Relaxed structures: GeSi3

Films of GeSi3 with (11-20) faces were cut to different thicknesses. Hydrogen caps every broken bond. Indices refer to the conventional cell of the ordered crystal (R3m). On the cubic axes of the simpler crystal in which Si and Ge aren't told apart, (11-20) is of the type {110}. The in-plane lattice was held at the bulk's, and all atoms relaxed.

The (11-20) surface of GeSi3 (R3m), 9.7 Å film, hydrogen-capped, relaxed in PBEsol (GPAW):
28
Lattice="6.7301 0 0 -2.2462 6.3487 0 0 0 23.3139" pbc="T T F"
H 4.033 1.843 6.528
H 2.659 5.325 6.49
H 0.372 2.05 6.603
H -0.374 5.09 6.602
Si 1.127 1.576 7.824
Si 3.326 2.376 7.751
Ge 3.375 4.759 7.761
Si -1.108 5.575 7.83
Ge 4.479 1.592 9.7
Si 0.02 2.393 9.733
Si 0.003 4.757 9.733
Si 2.217 5.546 9.701
Si 1.119 1.585 11.657
Si 3.336 2.371 11.657
Ge 3.362 4.767 11.657
Si -1.095 5.566 11.657
Ge 4.479 1.592 13.614
Si 0.02 2.393 13.581
Si 0.003 4.757 13.581
Si 2.217 5.546 13.613
Si 1.127 1.576 15.49
Si -1.108 5.575 15.484
Si 3.326 2.376 15.562
Ge 3.375 4.759 15.553
H 0.372 2.05 16.711
H -0.374 5.09 16.712
H 4.033 1.843 16.786
H 2.659 5.325 16.823
